Relaxed structures: NaTaN2

One point defect at a time was put into NaTaN2: N vacancy; Na vacancy; Ta vacancy. The perfect cell has 28 atoms. Its lattice was held, and the atoms relaxed.

A neutral N vacancy in NaTaN2 (R-3m), 28-atom cell, relaxed in r2SCAN (VASP):
{"group": "R3", "cell": {"a": 8.266, "c": 16.882}, "sites": [["N", "3a", 0, 0, 0.0176], ["N", "9b", 0.047, 0.8136, 0.6818], ["N", "9b", 0.0493, 0.8103, 0.2197], ["N", "9b", 0.1425, 0.4277, 0.5527], ["N", "9b", 0.1426, 0.43, 0.0187], ["Na", "3a", 0, 0, 0.7847], ["Na", "9b", 0.0437, 0.807, 0.4534], ["Na", "9b", 0.1431, 0.4309, 0.7859], ["Ta", "3a", 0, 0, 0.2814], ["Ta", "9b", 0.0397, 0.8078, 0.9488], ["Ta", "9b", 0.1328, 0.4135, 0.2928]]}

A neutral N vacancy in NaTaN2 (R-3m), 28-atom cell, relaxed in PBEsol (VASP):
{"group": "R3", "cell": {"a": 8.231, "c": 16.922}, "sites": [["N", "3a", 0, 0, 0.0177], ["N", "9b", 0.0468, 0.8141, 0.6814], ["N", "9b", 0.0499, 0.8101, 0.2196], ["N", "9b", 0.1416, 0.4271, 0.5529], ["N", "9b", 0.1437, 0.4301, 0.0186], ["Na", "3a", 0, 0, 0.7847], ["Na", "9b", 0.0443, 0.8075, 0.4536], ["Na", "9b", 0.1434, 0.4309, 0.786], ["Ta", "3a", 0, 0, 0.2811], ["Ta", "9b", 0.0401, 0.8079, 0.949], ["Ta", "9b", 0.1314, 0.4122, 0.2928]]}

A neutral Na vacancy in NaTaN2 (R-3m), 28-atom cell, relaxed in r2SCAN (VASP):
{"group": "R-3", "cell": {"a": 8.266, "c": 16.882}, "sites": [["N", "6c", 0, 0, 0.2699], ["N", "18f", 0.0468, 0.8095, 0.9352], ["N", "18f", 0.0481, 0.8078, 0.3967], ["Na", "18f", 0.0528, 0.8069, 0.167], ["Ta", "3a", 0, 0, 0], ["Ta", "18f", 0.0484, 0.8125, 0.6629]]}

A neutral Na vacancy in NaTaN2 (R-3m), 28-atom cell, relaxed in PBEsol (VASP):
{"group": "R-3", "cell": {"a": 8.231, "c": 16.922}, "sites": [["N", "6c", 0, 0, 0.2697], ["N", "18f", 0.0472, 0.8098, 0.9353], ["N", "18f", 0.048, 0.8079, 0.3966], ["Na", "18f", 0.0538, 0.8068, 0.167], ["Ta", "3a", 0, 0, 0], ["Ta", "18f", 0.0482, 0.8121, 0.6636]]}

A neutral Ta vacancy in NaTaN2 (R-3m), 28-atom cell, spin-polarized, relaxed in r2SCAN (VASP):
{"group": "R-3", "cell": {"a": 8.266, "c": 16.882}, "sites": [["N", "6c", 0, 0, 0.2694], ["N", "18f", 0.0443, 0.8071, 0.3988], ["N", "18f", 0.0531, 0.7897, 0.9316], ["Na", "3b", 0, 0, 0.5], ["Na", "18f", 0.0537, 0.8212, 0.1625], ["Ta", "18f", 0.0559, 0.8099, 0.6667]]}

A neutral Ta vacancy in NaTaN2 (R-3m), 28-atom cell, spin-polarized, relaxed in PBEsol (VASP) (doubtful):
{"group": "R-3", "cell": {"a": 8.231, "c": 16.922}, "sites": [["N", "6c", 0, 0, 0.27], ["N", "18f", 0.0447, 0.807, 0.3988], ["N", "18f", 0.054, 0.7884, 0.9322], ["Na", "3b", 0, 0, 0.5], ["Na", "18f", 0.0535, 0.8215, 0.1624], ["Ta", "18f", 0.0566, 0.8087, 0.6668]]}
